Relaxed structures: CaAu10Ag2

One point defect at a time was put into CaAu10Ag2: Ag vacancy; Au-on-Ag antisite; Ag interstitial. The perfect cell has 26 atoms. Its lattice was held, and the atoms relaxed.

CaAu10Ag2 (P-1), relaxed in r2SCAN:
{"group": "P-1", "cell": {"a": 5.758, "b": 7.13, "c": 7.225, "alpha": 80.74, "beta": 66.52, "gamma": 66.18}, "sites": [["Ag", "1c", 0, 0.5, 0], ["Ag", "1e", 0.5, 0.5, 0], ["Au", "1b", 0, 0, 0.5], ["Au", "1f", 0.5, 0, 0.5], ["Au", "2i", 0.0031, 0.6526, 0.3415], ["Au", "2i", 0.2836, 0.2175, 0.2152], ["Au", "2i", 0.3441, 0.6529, 0.6587], ["Au", "2i", 0.4989, 0.2185, 0.7839], ["Ca", "1a", 0, 0, 0]]}

CaAu10Ag2 (P-1), relaxed in PBEsol:
{"group": "P-1", "cell": {"a": 5.608, "b": 7.072, "c": 7.183, "alpha": 81.1, "beta": 67.02, "gamma": 66.64}, "sites": [["Ag", "1c", 0, 0.5, 0], ["Ag", "1e", 0.5, 0.5, 0], ["Au", "1b", 0, 0, 0.5], ["Au", "1f", 0.5, 0, 0.5], ["Au", "2i", 0.0027, 0.6496, 0.3443], ["Au", "2i", 0.2839, 0.2173, 0.2149], ["Au", "2i", 0.3474, 0.6499, 0.6557], ["Au", "2i", 0.4986, 0.2183, 0.7841], ["Ca", "1a", 0, 0, 0]]}

A neutral Ag vacancy in CaAu10Ag2 (P-1), 26-atom cell, relaxed in r2SCAN:
25
Lattice="2.8791 6.5225 0 -2.8791 0 6.6262 8.6372 -6.5225 0" pbc="T T T"
Ag 4.319 -3.261 0
Ca 0 0 0
Ca 5.758 0 0
Ag 4.232 3.254 0.027
Au 8.831 -1.492 1.339
Au 8.715 1.388 1.35
Au 2.708 1.489 1.448
Au 2.821 -1.43 1.479
Au 5.786 -2.276 2.226
Au 0.079 2.31 2.226
Au 5.719 2.249 2.25
Au 2.814 4.235 2.263
Au 7.229 -0.01 3.209
Au -1.44 0 3.313
Au 4.319 0 3.313
Au 1.408 0.01 3.417
Au 5.823 -4.235 4.363
Au 8.559 -2.31 4.4
Au 2.919 -2.249 4.376
Au 2.851 2.276 4.4
Au 5.816 1.43 5.147
Au 5.929 -1.489 5.178
Au -0.078 -1.388 5.277
Au -0.194 1.492 5.287
Ag 4.405 -3.254 6.599

A neutral Ag vacancy in CaAu10Ag2 (P-1), 26-atom cell, relaxed in PBEsol:
25
Lattice="2.8038 6.4921 0 -2.8038 0 6.613 8.4113 -6.4921 0" pbc="T T T"
Ag 4.206 -3.246 0
Ca 0 0 0
Ca 5.608 0 0
Ag 4.097 3.27 0.025
Au 8.581 -1.484 1.348
Au 8.474 1.386 1.359
Au 2.65 1.478 1.436
Au 2.764 -1.419 1.467
Au 5.659 -2.286 2.232
Au 0.063 2.307 2.256
Au 5.543 2.27 2.261
Au 2.753 4.197 2.291
Au 7.027 -0.003 3.213
Au -1.402 0 3.306
Au 4.206 0 3.306
Au 1.384 0.003 3.4
Au 5.659 -4.197 4.322
Au 2.868 -2.27 4.352
Au 8.348 -2.307 4.357
Au 2.752 2.286 4.381
Au 5.648 1.419 5.146
Au 5.761 -1.478 5.177
Au -0.062 -1.386 5.254
Au -0.17 1.484 5.265
Ag 4.314 -3.27 6.588

A neutral Au-on-Ag antisite in CaAu10Ag2 (P-1), 26-atom cell, relaxed in r2SCAN:
26
Lattice="2.8791 6.5225 0 -2.8791 0 6.6262 8.6372 -6.5225 0" pbc="T T T"
Ag 4.319 -3.261 0
Ag 7.183 -3.258 0.006
Ca 0 0 0
Ca 5.758 0 0
Au 1.44 3.261 0
Au 2.876 -1.413 1.421
Au 8.634 -1.42 1.435
Au 2.894 1.422 1.43
Au 8.625 1.424 1.437
Au 8.617 -4.266 2.266
Au 5.756 -2.273 2.272
Au 5.758 2.269 2.265
Au 2.904 4.273 2.259
Au -1.44 0 3.313
Au 1.449 0.01 3.318
Au 4.319 0 3.313
Au 7.188 -0.01 3.308
Au 5.733 -4.273 4.367
Au 2.879 -2.269 4.362
Au 2.882 2.273 4.354
Au 0.02 4.266 4.36
Au 0.012 -1.424 5.189
Au 5.743 -1.422 5.196
Au 0.003 1.42 5.192
Au 5.761 1.413 5.205
Ag 1.454 3.258 6.62

A neutral Au-on-Ag antisite in CaAu10Ag2 (P-1), 26-atom cell, relaxed in PBEsol:
26
Lattice="2.8038 6.4921 0 -2.8038 0 6.613 8.4113 -6.4921 0" pbc="T T T"
Ag 4.206 -3.246 0
Ag 6.995 -3.243 0.004
Ca 0 0 0
Ca 5.608 0 0
Au 1.402 3.246 0
Au 2.805 -1.407 1.417
Au 8.405 -1.41 1.428
Au 2.819 1.413 1.426
Au 8.4 1.415 1.431
Au 8.393 -4.224 2.28
Au 5.604 -2.281 2.286
Au 5.613 2.276 2.28
Au 2.825 4.232 2.274
Au -1.402 0 3.306
Au 1.407 0.009 3.307
Au 4.206 0 3.306
Au 7.004 -0.009 3.306
Au 5.587 -4.232 4.339
Au 2.798 -2.276 4.333
Au 2.807 2.281 4.327
Au 0.019 4.224 4.333
Au 0.011 -1.415 5.182
Au 5.593 -1.413 5.187
Au 0.006 1.41 5.185
Au 5.607 1.407 5.196
Ag 1.416 3.243 6.609

A neutral Ag interstitial in CaAu10Ag2 (P-1), 26-atom cell, relaxed in r2SCAN:
27
Lattice="2.8791 6.5225 0 -2.8791 0 6.6262 8.6372 -6.5225 0" pbc="T T T"
Ag 7.313 -3.82 0.567
Au 3.17 1.347 1.096
Au 3.089 -1.449 1.319
Au 8.651 -1.43 1.373
Au 5.716 -1.886 1.834
Au 8.086 1.298 1.899
Au 3.174 4.433 1.933
Au 5.598 2.326 2.102
Ag 0.913 2.52 2.138
Au -0.938 0.343 2.517
Au 1.764 0.112 3.168
Au 4.539 0.121 3.439
Au 7.114 -3.52 3.518
Au 7.223 -0.588 3.824
Au 3.192 2.495 4.05
Au 0.875 4.544 4.024
Au 2.752 -2.324 4.139
Au 4.691 -4.432 4.453
Au 0.184 1.438 4.986
Au 0.384 -1.282 5.15
Au 5.163 -1.912 5.293
Au 5.888 0.617 5.978
Ca -2.298 0.109 6.318
Ca 2.892 0.138 6.318
Ag 1.683 3.306 6.341
Ag -1.129 3.58 6.276
Ag 4.552 3.067 6.463

A neutral Ag interstitial in CaAu10Ag2 (P-1), 26-atom cell, relaxed in PBEsol:
27
Lattice="2.8038 6.4921 0 -2.8038 0 6.613 8.4113 -6.4921 0" pbc="T T T"
Ag 7.139 -3.799 0.525
Au 3.08 1.287 1.052
Au 3.021 -1.462 1.355
Au 8.479 -1.431 1.361
Au 5.643 -1.816 1.761
Au 7.864 1.3 1.866
Au 3.066 4.397 1.955
Au 5.41 2.34 2.134
Ag 0.871 2.464 2.123
Au -0.968 0.31 2.653
Au 1.716 0.103 3.161
Au 4.445 0.113 3.423
Au 6.888 -3.488 3.487
Au 7.091 -0.579 3.799
Au 3.102 2.485 4.046
Au 0.876 4.427 4.025
Au 2.646 -2.286 4.129
Au 4.493 -4.386 4.39
Au 0.215 1.491 4.946
Au 0.355 -1.205 5.213
Au 5.049 -1.901 5.256
Au 5.762 0.594 5.968
Ca -2.292 0.082 6.329
Ca 2.838 0.193 6.275
Ag -1.113 3.51 6.272
Ag 4.449 3.067 6.444
Ag 1.654 3.297 6.368
